Relaxed structures: RuPSe

The amount of Te in RuPSe was varied, by putting it in place of one P atom in cells of 36, 24 and 12 atoms. In each cell the atoms and the lattice relaxed.

Te substituting for P in RuPSe (P21/c), 8.33% Te, relaxed in r2SCAN:
36
Lattice="5.9646 5.9567 0.0481 2.2591 -5.9856 -5.6274 -3.7563 5.9788 -5.6584" pbc="T T T"
P 0.368 2.214 -10.618
Ru -0.538 0.033 -10.161
Ru 2.395 3.029 -9.648
Se 4.759 3.698 -9.495
P 1.484 5.192 -9.129
Te -0.795 0.748 -7.745
P 5.246 0.748 -7.733
Se 1.964 2.232 -7.368
Se 1.891 8.23 -7.364
Ru 4.32 2.895 -7.2
Ru -1.738 3.022 -7.243
Ru 1.393 -0.111 -6.795
Se -2.346 5.281 -6.762
Ru 1.245 5.897 -6.837
Se 3.709 -0.763 -6.677
Se 3.505 5.081 -6.581
P 0.427 -2.254 -6.309
P 0.346 3.762 -6.306
P 4.112 2.206 -4.915
P 4.054 8.211 -4.894
Se 0.85 0.728 -4.553
Se 0.807 6.711 -4.558
Se 6.799 0.715 -4.547
Ru 3.196 0.055 -4.422
Ru 3.172 6.029 -4.375
Ru 0.169 3.045 -4.033
Ru 6.152 3.031 -3.969
Se 2.537 -2.246 -3.88
Se 2.533 3.71 -3.855
P -0.717 5.196 -3.523
P 5.229 5.193 -3.462
P 2.982 0.773 -2.143
Se -0.291 2.247 -1.758
Ru 2.067 2.919 -1.605
Ru 5.018 5.904 -1.169
P 4.105 3.74 -0.649

Te substituting for P in RuPSe (P21/c), 8.33% Te, relaxed in PBEsol:
36
Lattice="5.9139 5.9168 0.0284 2.2612 -5.9486 -5.5885 -3.7076 5.9402 -5.5967" pbc="T T T"
P 0.412 2.184 -10.541
Ru -0.499 0.031 -10.085
Ru 2.408 3.008 -9.558
Se 4.755 3.678 -9.44
P 1.494 5.145 -9.039
Te -0.759 0.75 -7.686
P 5.24 0.756 -7.702
Se 1.969 2.208 -7.299
Se 1.894 8.171 -7.295
Ru 4.31 2.873 -7.168
Ru -1.704 3.004 -7.187
Ru 1.258 5.86 -6.768
Ru 1.406 -0.116 -6.73
Se -2.302 5.247 -6.71
Se 3.708 -0.766 -6.643
Se 3.496 5.032 -6.544
P 0.437 -2.229 -6.245
P 0.353 3.748 -6.239
P 4.106 2.176 -4.901
P 4.044 8.144 -4.88
Se 0.856 0.727 -4.507
Se 6.757 0.715 -4.523
Se 0.811 6.674 -4.51
Ru 3.188 0.054 -4.406
Ru 3.156 5.991 -4.364
Ru 0.182 3.023 -3.988
Se 2.535 -2.228 -3.866
Ru 6.115 3.01 -3.943
Se 2.527 3.69 -3.843
P -0.713 5.148 -3.473
P 5.184 5.143 -3.437
P 2.977 0.783 -2.15
Se -0.285 2.226 -1.733
Ru 2.055 2.899 -1.611
Ru 4.979 5.863 -1.165
P 4.063 3.73 -0.641

Te substituting for P in RuPSe (P21/c), 8.33% Te, relaxed in r2SCAN+D3(BJ)-ATM:
36
Lattice="5.944 5.9403 0.0446 2.2548 -5.9695 -5.6094 -3.7408 5.9628 -5.6371" pbc="T T T"
P 0.372 2.208 -10.581
Ru -0.531 0.033 -10.127
Ru 2.392 3.021 -9.613
Se 4.751 3.688 -9.468
P 1.486 5.178 -9.097
Te -0.788 0.747 -7.718
P 5.232 0.747 -7.711
Se 1.958 2.226 -7.341
Se 1.887 8.208 -7.337
Ru 4.309 2.887 -7.18
Ru -1.728 3.015 -7.219
Ru 1.392 -0.113 -6.771
Ru 1.245 5.882 -6.811
Se 3.704 -0.762 -6.658
Se -2.332 5.269 -6.74
Se 3.498 5.066 -6.563
P 0.429 -2.248 -6.289
P 0.349 3.753 -6.284
P 4.099 2.199 -4.901
P 4.042 8.188 -4.881
Se 0.848 0.725 -4.536
Se 6.776 0.713 -4.533
Se 0.804 6.693 -4.54
Ru 3.188 0.054 -4.41
Ru 3.162 6.012 -4.365
Ru 0.17 3.036 -4.019
Ru 6.133 3.023 -3.957
Se 2.534 -2.241 -3.871
Se 2.529 3.699 -3.846
P -0.713 5.181 -3.509
P 5.213 5.177 -3.454
P 2.973 0.772 -2.138
Se -0.291 2.241 -1.75
Ru 2.061 2.911 -1.603
Ru 5.001 5.887 -1.167
P 4.093 3.731 -0.648

Te substituting for P in RuPSe (P21/c), 12.5% Te, relaxed in r2SCAN:
24
Lattice="3.7684 -0.0067 5.6998 -6.0339 6.0117 -0.0462 -5.9835 -5.9612 -0.0647" pbc="T T T"
P -4.098 -3.741 0.623
P -4.166 2.279 0.678
Ru -11.047 0.09 1.024
Se -1.407 0.743 1.04
Se -7.422 0.776 0.997
Ru -5.041 0.1 1.198
Ru -2.075 -2.927 1.584
Ru -2.091 3.076 1.591
Se -5.708 -2.216 1.715
Se -5.731 3.752 1.704
P -8.96 -0.734 2.033
P -2.991 -0.756 2.112
P -5.231 0.822 3.454
Te 0.709 0.755 3.556
Se -2.503 -3.713 3.872
Se -2.564 2.283 3.882
Ru -6.2 -2.929 4.013
Ru -6.17 2.961 4.006
Ru -3.222 -0.047 4.407
Se -6.788 -0.665 4.497
Ru -3.135 5.913 4.457
Se -0.958 -0.866 4.681
P -4.119 -2.186 4.947
P -4.104 3.763 4.951

Te substituting for P in RuPSe (P21/c), 12.5% Te, relaxed in PBEsol:
24
Lattice="3.7137 -0.0061 5.6349 -5.9837 5.9752 -0.0203 -5.9295 -5.921 -0.0429" pbc="T T T"
P -4.052 -3.731 0.619
P -4.124 2.254 0.672
Ru -10.952 0.094 1.044
Se -1.403 0.746 1.047
Se -7.364 0.781 1.029
Ru -5.004 0.104 1.189
Ru -2.06 -2.906 1.594
Ru -2.079 3.054 1.601
Se -5.661 -2.195 1.708
Se -5.686 3.738 1.7
P -2.983 -0.762 2.122
P -8.904 -0.74 2.068
P -5.185 0.838 3.424
Te 0.69 0.759 3.51
Se -2.498 -3.693 3.86
Se -2.561 2.266 3.87
Ru -6.164 -2.903 3.987
Ru -6.132 2.946 3.977
Ru -3.21 -0.042 4.397
Ru -3.128 5.875 4.443
Se -6.741 -0.655 4.468
Se -0.969 -0.872 4.635
P -4.111 -2.157 4.935
P -4.098 3.756 4.94

Te substituting for P in RuPSe (P21/c), 12.5% Te, relaxed in r2SCAN+D3(BJ)-ATM:
24
Lattice="3.7516 -0.0063 5.6775 -6.0128 5.9953 -0.0418 -5.9621 -5.9444 -0.0614" pbc="T T T"
P -4.085 -3.731 0.624
P -4.152 2.273 0.676
Ru -11.008 0.09 1.025
Se -1.405 0.741 1.04
Se -7.398 0.774 1.001
Ru -5.024 0.1 1.193
Ru -2.067 -2.919 1.583
Ru -2.085 3.066 1.589
Se -5.687 -2.21 1.709
Se -5.71 3.743 1.699
P -8.93 -0.732 2.033
P -2.981 -0.754 2.108
P -5.214 0.822 3.443
Te 0.703 0.754 3.542
Se -2.499 -3.702 3.863
Se -2.559 2.278 3.873
Ru -6.181 -2.919 4
Ru -6.151 2.954 3.992
Ru -3.213 -0.045 4.397
Ru -3.128 5.896 4.445
Se -6.764 -0.661 4.482
Se -0.956 -0.864 4.662
P -4.106 -2.179 4.933
P -4.092 3.754 4.937

Te substituting for P in RuPSe (P21/c), 25% Te, relaxed in r2SCAN:
12
Lattice="6.0822 -0.0504 0.0964 -0.0501 6.0359 0.0083 -2.2301 0.0276 5.7088" pbc="T T T"
P 1.852 2.275 0.735
Se 4.654 0.712 1.121
Ru 0.963 0.05 1.184
Ru 3.903 3.048 1.636
Se 0.24 3.755 1.806
P 3.036 5.209 2.182
Te 0.802 0.801 3.6
Se 3.558 2.281 4.002
Ru -0.139 3.057 4.196
Ru 2.912 5.912 4.589
Se -0.927 5.202 4.731
P 1.957 3.776 5.099

Te substituting for P in RuPSe (P21/c), 25% Te, relaxed in PBEsol:
12
Lattice="6.031 -0.0565 0.0698 -0.0563 5.9967 0.0154 -2.2355 0.0364 5.664" pbc="T T T"
P 1.847 2.243 0.709
Se 4.611 0.711 1.103
Ru 0.959 0.052 1.156
Ru 3.87 3.023 1.632
Se 0.233 3.74 1.776
P 2.983 5.163 2.175
Te 0.781 0.811 3.548
Se 3.504 2.258 3.967
Ru -0.167 3.044 4.135
Ru 2.857 5.877 4.548
Se -0.946 5.17 4.684
P 1.903 3.767 5.062

Te substituting for P in RuPSe (P21/c), 25% Te, relaxed in r2SCAN+D3(BJ)-ATM:
12
Lattice="6.0612 -0.0517 0.0917 -0.0514 6.0192 0.0092 -2.2265 0.029 5.6896" pbc="T T T"
P 1.845 2.267 0.731
Se 4.635 0.709 1.117
Ru 0.96 0.05 1.177
Ru 3.889 3.039 1.632
Se 0.24 3.745 1.796
P 3.023 5.195 2.174
Te 0.796 0.8 3.585
Se 3.54 2.275 3.989
Ru -0.144 3.049 4.177
Ru 2.897 5.896 4.572
Se -0.927 5.189 4.712
P 1.946 3.766 5.08
